Crystal record: In8SbP3As4 (R3m)

This crystal was modelled from In2PAs (R3m; itself made from InAs by substitution) by replacing 25% of the P by Sb in an ordered pattern.

How was it computed?
Structure relaxed by PBEsol in the program VASP. Relaxed separately: the machine-learned potential PET-OMAD-S.

Computing times, on virtual CPUs of a shared server
Method | k-points | One run
PBEsol (VASP) | 4×4×4 | 2.2 min on 6 CPUs
PET-OMAD-S | n/a | under 1 s on 1 CPU
One run is the wall time to compute the 16-atom cell from scratch, at fixed geometry with those k-points, plus any analysis of its bands, orbitals and charges, which differs between methods.

The formation energy's elemental references include orthorhombic P.

Where are the atoms?
The crystal is trigonal (R3m). Its primitive cell in extended XYZ format, in Å:
16
Lattice="-4.2916 -7.4333 0 -4.2916 7.4333 0 0 -4.9555 -6.9997" pbc="T T T"
Sb -4.292 4.956 -3.492
P -2.15 1.236 -3.496
P -6.433 1.236 -3.496
P -4.292 -2.473 -3.496
As -4.292 7.421 -0.002
As -2.157 3.723 -0.002
As -6.427 3.723 -0.002
As -4.292 0 -0.003
In -4.292 -7.304 -2.633
In -6.325 -3.781 -2.633
In -2.258 -3.781 -2.633
In -4.292 0 -2.662
In -4.292 -9.911 -6.223
In -6.429 -6.189 -6.075
In -2.154 -6.189 -6.075
In -4.292 -2.488 -6.075

What does the calculation predict?
Method | Formation energy (eV/atom) | Volume per atom (Å³) | Bulk modulus (GPa)
PBEsol | −0.160 | 27.91 | n/a
PET-OMAD-S | −0.166 | 27.89 | 55

It has no band gap in PBEsol.

What is known of its stability?
At 0 K, PET-OMAD-S finds no imaginary vibration at the zone centre. Its PBEsol energy of mixing from In2PAs and In2SbAs in the R3m structure is +11 meV/atom.